Crystal record: HfMoNb2Ge2 (I4mm)

This crystal was modelled from HfTiNb2Ge2 (I4mm) by replacing Ti by Mo.

Method
The geometry is from r2SCAN (our DFT code, 500 eV cutoff) under symmetry constraints. Single-point runs followed with WC+SOC (GPAW). Values from PBEsol (our DFT code) and the machine-learned potential PET-MAD-S 1.6 follow a separate relaxation.

Computing times, on virtual CPUs of a shared AMD EPYC server
Method | k-points | One run
r2SCAN (our DFT code) | 10×10×10 | 85 s on 1 CPU
PBEsol (our DFT code) | 10×10×10 | 57 s on 1 CPU
WC+SOC (GPAW) | 10×10×10 | not given
OFR2 (VASP) | 10×10×10 | not given
r2SCAN+SOC (our DFT code) | 10×10×10 | 1.7 min on 2 CPUs
PET-MAD-S 1.6 | n/a | under 1 s on 1 CPU
One run is the wall time to compute the 6-atom cell from scratch, at fixed geometry with those k-points, plus any analysis of its bands, orbitals and charges, which differs between methods.

The density of states is a broadened average over interpolated bands, and can be 20% or more from the value at the Fermi level itself.

Properties
Property | Method and value
Formation energy (eV/atom) | r2SCAN gives −0.365, PBEsol gives −0.367, PET-MAD-S 1.6 gives −0.371
Volume per atom (Å³) | r2SCAN gives 17.36, PBEsol gives 16.98, PET-MAD-S 1.6 gives 17.18
Density of states at E_F (states/eV per atom) | r2SCAN gives 0.60, PBEsol gives 0.66, WC+SOC gives 0.66
Highest phonon at Γ (cm⁻¹) | r2SCAN gives 308, PBEsol gives 308, PET-MAD-S 1.6 gives 296

It has no band gap in r2SCAN, and the states at the Fermi level are mainly Mo d and Nb d.

Stability
At 0 K, r2SCAN finds no imaginary vibration at the zone centre, though PBEsol finds it unstable against strain.

Structure
{"space_group": "I4mm (No. 107)", "abc_angstrom": [3.806, 3.806, 14.377], "angles": [90, 90, 90], "sites": [["Mo", "2a", 0, 0, 0.6492], ["Ge", "2a", 0, 0, 0.4622], ["Ge", "2a", 0, 0, 0.1828], ["Nb", "4b", 0, 0.5, 0.321], ["Hf", "2a", 0, 0, 0.0001]]}